Relaxed structures: In6AsP2Sb3

In In6AsP2Sb3, every In atom was replaced by Al or Ga. Each began in the structure of In6AsP2Sb3, and the atoms and the lattice relaxed within its symmetry.

In6AsP2Sb3 (C2/m), relaxed in r2SCAN (our DFT code):
{"group": "C2/m", "cell": {"a": 6.989, "b": 12.1, "c": 7.4, "beta": 108.33}, "sites": [["As", "2d", 0, 0.5, 0.5], ["In", "4i", 0.2304, 0, 0.7165], ["In", "8j", 0.2444, 0.3295, 0.7201], ["P", "4h", 0, 0.167, 0.5], ["Sb", "2a", 0, 0, 0], ["Sb", "4g", 0, 0.3352, 0]]}

In6AsP2Sb3 (C2/m), relaxed in BEEF-vdW (VASP):
{"group": "C2/m", "cell": {"a": 7.079, "b": 12.235, "c": 7.62, "beta": 107.92}, "sites": [["As", "2d", 0, 0.5, 0.5], ["In", "4i", 0.2263, 0, 0.7113], ["In", "8j", 0.2443, 0.3286, 0.7169], ["P", "4h", 0, 0.1673, 0.5], ["Sb", "2a", 0, 0, 0], ["Sb", "4g", 0, 0.3359, 0]]}

In6AsP2Sb3 (C2/m), relaxed in r2SCAN+SOC (our DFT code):
{"group": "C2/m", "cell": {"a": 6.992, "b": 12.118, "c": 7.389, "beta": 108.37}, "sites": [["As", "2d", 0, 0.5, 0.5], ["In", "4i", 0.2305, 0, 0.7167], ["In", "8j", 0.2444, 0.3295, 0.72], ["P", "4h", 0, 0.1669, 0.5], ["Sb", "2a", 0, 0, 0], ["Sb", "4g", 0, 0.3351, 0]]}

Al6AsP2Sb3 (C2/m), relaxed in PBEsol (our DFT code):
{"group": "C2/m", "cell": {"a": 6.417, "b": 11.109, "c": 6.957, "beta": 107.95}, "sites": [["Al", "4i", 0.2257, 0, 0.7095], ["Al", "8j", 0.2434, 0.3281, 0.7127], ["As", "2d", 0, 0.5, 0.5], ["P", "4h", 0, 0.167, 0.5], ["Sb", "2a", 0, 0, 0], ["Sb", "4g", 0, 0.336, 0]]}

Al6AsP2Sb3 (C2/m), relaxed in BEEF-vdW (VASP):
{"group": "C2/m", "cell": {"a": 6.499, "b": 11.248, "c": 7.024, "beta": 107.96}, "sites": [["Al", "4i", 0.2234, 0, 0.7079], ["Al", "8j", 0.2436, 0.3274, 0.7112], ["As", "2d", 0, 0.5, 0.5], ["P", "4h", 0, 0.1669, 0.5], ["Sb", "2a", 0, 0, 0], ["Sb", "4g", 0, 0.3357, 0]]}

Al6AsP2Sb3 (C2/m), relaxed in HSE06 (our DFT code):
{"group": "C2/m", "cell": {"a": 6.446, "b": 11.154, "c": 6.939, "beta": 107.91}, "sites": [["Al", "4i", 0.226, 0, 0.7106], ["Al", "8j", 0.2432, 0.3282, 0.7131], ["As", "2d", 0, 0.5, 0.5], ["P", "4h", 0, 0.1668, 0.5], ["Sb", "2a", 0, 0, 0], ["Sb", "4g", 0, 0.3353, 0]]}

Ga6AsP2Sb3 (C2/m), relaxed in PBEsol (our DFT code):
{"group": "C2/m", "cell": {"a": 6.449, "b": 11.096, "c": 7.073, "beta": 107.46}, "sites": [["As", "2d", 0, 0.5, 0.5], ["Ga", "4i", 0.2217, 0, 0.7032], ["Ga", "8j", 0.2421, 0.3276, 0.7083], ["P", "4h", 0, 0.1675, 0.5], ["Sb", "2a", 0, 0, 0], ["Sb", "4g", 0, 0.3358, 0]]}

Ga6AsP2Sb3 (C2/m), relaxed in BEEF-vdW (VASP):
{"group": "C2/m", "cell": {"a": 6.562, "b": 11.342, "c": 7.321, "beta": 107.41}, "sites": [["As", "2d", 0, 0.5, 0.5], ["Ga", "4i", 0.2186, 0, 0.6988], ["Ga", "8j", 0.2413, 0.3269, 0.704], ["P", "4h", 0, 0.1675, 0.5], ["Sb", "2a", 0, 0, 0], ["Sb", "4g", 0, 0.334, 0]]}

Ga6AsP2Sb3 (C2/m), relaxed in r2SCAN+SOC (our DFT code):
{"group": "C2/m", "cell": {"a": 6.539, "b": 11.22, "c": 7.044, "beta": 107.82}, "sites": [["As", "2d", 0, 0.5, 0.5], ["Ga", "4i", 0.2232, 0, 0.7056], ["Ga", "8j", 0.2426, 0.328, 0.7094], ["P", "4h", 0, 0.1671, 0.5], ["Sb", "2a", 0, 0, 0], ["Sb", "4g", 0, 0.3344, 0]]}

Ga6AsP2Sb3 (C2/m), relaxed in HSE06 (our DFT code):
{"group": "C2/m", "cell": {"a": 6.491, "b": 11.129, "c": 7.137, "beta": 107.32}, "sites": [["As", "2d", 0, 0.5, 0.5], ["Ga", "4i", 0.2214, 0, 0.7021], ["Ga", "8j", 0.2413, 0.3277, 0.7069], ["P", "4h", 0, 0.1675, 0.5], ["Sb", "2a", 0, 0, 0], ["Sb", "4g", 0, 0.3353, 0]]}

Ga6AsP2Sb3 (C2/m), held on the lattice of In6AsP2Sb3, relaxed in r2SCAN (our DFT code):
{"group": "C2/m", "cell": {"a": 6.99, "b": 12.101, "c": 7.399, "beta": 108.33}, "sites": [["As", "2d", 0, 0.5, 0.5], ["Ga", "4i", 0.1874, 0, 0.6961], ["Ga", "8j", 0.2378, 0.3316, 0.6814], ["P", "4h", 0, 0.1649, 0.5], ["Sb", "2a", 0, 0, 0], ["Sb", "4g", 0, 0.2707, 0]]}

Ga6AsP2Sb3 (C2/m), held on the lattice of In6AsP2Sb3, relaxed in PBEsol (our DFT code):
{"group": "C2/m", "cell": {"a": 6.912, "b": 11.948, "c": 7.389, "beta": 108.09}, "sites": [["As", "2d", 0, 0.5, 0.5], ["Ga", "4i", 0.1942, 0, 0.6971], ["Ga", "8j", 0.2353, 0.3304, 0.6827], ["P", "4h", 0, 0.1659, 0.5], ["Sb", "2a", 0, 0, 0], ["Sb", "4g", 0, 0.2762, 0]]}

Ga6AsP2Sb3 (C2/m), held on the lattice of In6AsP2Sb3, relaxed in BEEF-vdW (VASP):
{"group": "C2/m", "cell": {"a": 7.078, "b": 12.231, "c": 7.621, "beta": 107.87}, "sites": [["As", "2d", 0, 0.5, 0.5], ["Ga", "4i", 0.19, 0, 0.6968], ["Ga", "8j", 0.2374, 0.3304, 0.6763], ["P", "4h", 0, 0.165, 0.5], ["Sb", "2a", 0, 0, 0], ["Sb", "4g", 0, 0.2669, 0]]}

Ga6AsP2Sb3 (C2/m), held on the lattice of In6AsP2Sb3, relaxed in HSE06 (our DFT code):
{"group": "C2/m", "cell": {"a": 6.956, "b": 12.015, "c": 7.426, "beta": 108.07}, "sites": [["As", "2d", 0, 0.5, 0.5], ["Ga", "4i", 0.1904, 0, 0.6976], ["Ga", "8j", 0.2366, 0.3313, 0.6817], ["P", "4h", 0, 0.1656, 0.5], ["Sb", "2a", 0, 0, 0], ["Sb", "4g", 0, 0.2715, 0]]}
